K2AgBr (Cmcm)

K2AgBr was built from K2AuBr (Cmcm) by replacing Au by Ag.

We optimised the atoms and lattice with plane-wave r2SCAN in our DFT code, keeping the symmetry. We then ran mTASK (VASP) on the result. For comparison we relaxed it with PBEsol (our DFT code) and the machine-learned potential SevenNet-0.

Computing times, on virtual CPUs of a shared AMD EPYC server
Method | k-points | One run
r2SCAN (our DFT code) | 8×8×8 | 3.1 min on 1 CPU
PBEsol (our DFT code) | 8×8×8 | 1.9 min on 1 CPU
r2SCAN+SOC (our DFT code) | 8×8×8 | 2.3 min on 6 CPUs
mTASK (VASP) | 8×8×8 | not given
HSE06 (VASP) | 4×4×4 | not given
SevenNet-0 | n/a | under 1 s on 1 CPU
One run is the wall time to compute the 8-atom cell from scratch, at fixed geometry with those k-points, plus any analysis of its bands, orbitals and charges, which differs between methods.

The formation energy's elemental references include the Br2 molecule. mTASK is a more strongly nonlocal form of the meta-GGA TASK, made for the gaps of low-dimensional materials.

Property | Method and value
Band gap (eV) | r2SCAN gives 0.00, PBEsol gives 0.00, mTASK gives 0.80
Formation energy (eV/atom) | r2SCAN gives −0.983, PBEsol gives −0.836, SevenNet-0 gives −0.957
Volume per atom (Å³) | r2SCAN gives 36.60, PBEsol gives 35.61, SevenNet-0 gives 40.64
Bulk modulus (GPa) | PBEsol gives 12, SevenNet-0 gives 10
Shear modulus (GPa) | PBEsol gives 7, SevenNet-0 gives 8
Debye temperature from elasticity (K) | PBEsol gives 150, SevenNet-0 gives 162

It has no band gap in r2SCAN.

At 0 K, r2SCAN finds no imaginary vibration at the zone centre.

The crystal is orthorhombic (Cmcm). Its primitive cell in JSON:
{"lattice_angstrom": [[4.6711, 0.0, 0.0], [0.0, 0.0, 4.7383], [2.3356, -13.2274, 0.0]], "species": ["K", "K", "K", "K", "Br", "Br", "Ag", "Ag"], "fractional": [[0.0678, 0.75, 0.8645], [0.9322, 0.25, 0.1355], [0.315, 0.75, 0.3699], [0.685, 0.25, 0.6301], [0.1904, 0.75, 0.6192], [0.8096, 0.25, 0.3808], [0.4714, 0.75, 0.0573], [0.5286, 0.25, 0.9427]]}